Crystal record: CsCuCl2 (Cmcm)

CsCuCl2 was derived from CsAgCl2 (Cmcm) by replacing Ag by Cu.

Method
VASP relaxed the cell in PBE, with PBE PAW potentials (Cl, Cu, Cs_sv), a 500 eV cutoff, Gaussian smearing of 0.02 eV. That geometry also served for the hybrid HSE06 (VASP) and r2SCAN (Quantum ESPRESSO). A copy was also relaxed with the machine-learned potential PET-MAD-S 1.6.

Computing times, on virtual CPUs of a shared server
Method | k-points | One run
PBE (VASP) | 5×4×5 | not given
r2SCAN (Quantum ESPRESSO) | 5×4×5 | 6.8 min on 8 CPUs
HSE06 (VASP) | 3×2×3 | not given
PET-MAD-S 1.6 | n/a | under 1 s on 1 CPU
One run is the wall time to compute the 8-atom cell from scratch, at fixed geometry with those k-points, plus any analysis of its bands, orbitals and charges, which differs between methods.

A machine-learned potential finds that this structure, once disturbed, distorts and gains at least 16 meV per atom.

Structure
The crystal is orthorhombic (Cmcm). Its primitive cell in POSCAR format:
CsCuCl2
1.0
4.1469 0 0
0 0 6.001
2.0734 -9.1693 0
Cl Cu Cs
4 2 2
Direct
0.2505 0.25 0.499
0.7495 0.75 0.501
0.929 0.25 0.1421
0.071 0.75 0.8579
0.8057 0.25 0.3887
0.1943 0.75 0.6113
0.5938 0.25 0.8123
0.4062 0.75 0.1877

Properties
Band gap (eV): PBE gives 1.87, HSE06 gives 3.62, r2SCAN gives 2.40
Formation energy (eV/atom): PBE gives −1.207, PET-MAD-S 1.6 gives −1.428
Volume per atom (Å³): PBE gives 28.52, PET-MAD-S 1.6 gives 26.92
Harmonic-mean electron mass (m_e): PBE gives 0.360

In PBE the gap is direct; the valence edge is mainly Cu d; the conduction edge is mainly Cu s and Cl s.

Stability
At 0 K, PET-MAD-S 1.6 finds it unstable, with imaginary vibration at the zone centre (down to 56i cm⁻¹).